Computed properties of TaNb3WC5 (R3m)

TaNb3WC5 was modelled from HfNb3WC5 (R3m; itself made from NbC by substitution) by replacing Hf by Ta.

How was it computed?
We optimised the atoms and lattice with plane-wave PBEsol in VASP, keeping the symmetry. For comparison we relaxed it with the machine-learned potential PET-MAD-S 1.6.

Computing times, on virtual CPUs of a shared server
Method | k-points | One run
PBEsol (VASP) | 12×12×12 | 2.1 min on 8 CPUs
r2SCAN (VASP) | 12×12×12 | 5.1 min on 8 CPUs
PET-MAD-S 1.6 | n/a | under 1 s on 1 CPU
One run is the wall time to compute the 10-atom cell from scratch, at fixed geometry with those k-points, plus any analysis of its bands, orbitals and charges, which differs between methods.

The density of states is a broadened average over interpolated bands, and can be 20% or more from the value at the Fermi level itself. The formation energy's elemental references include diamond-cubic C.

Where are the atoms?
data_TaNb3WC5
_symmetry_space_group_name_H-M 'R3m'
_symmetry_Int_Tables_number 160
_cell_length_a 3.129
_cell_length_b 3.129
_cell_length_c 38.321
_cell_angle_alpha 90
_cell_angle_beta 90
_cell_angle_gamma 120
loop_
_atom_site_label
_atom_site_fract_x
_atom_site_fract_y
_atom_site_fract_z
C1 0 0 0.3008
C2 0 0 0.8996
C3 0 0 0.4996
C4 0 0 0.0985
C5 0 0 0.7015
Nb1 0 0 0.0006
Nb2 0 0 0.6004
Nb3 0 0 0.7991
Ta1 0 0 0.1997
W1 0 0 0.4001

What does the calculation predict?
Formation energy (eV/atom): PBEsol gives −0.492, PET-MAD-S 1.6 gives −0.526
Volume per atom (Å³): PBEsol gives 10.83, PET-MAD-S 1.6 gives 11.09
Bulk modulus (GPa): PET-MAD-S 1.6 gives 267
Density of states at E_F (states/eV per atom): PBEsol gives 0.36

It has no band gap in PBEsol.

What is known of its stability?
At 0 K, PET-MAD-S 1.6 finds it unstable, with imaginary vibration in a supercell of 40 atoms (down to 136i cm⁻¹).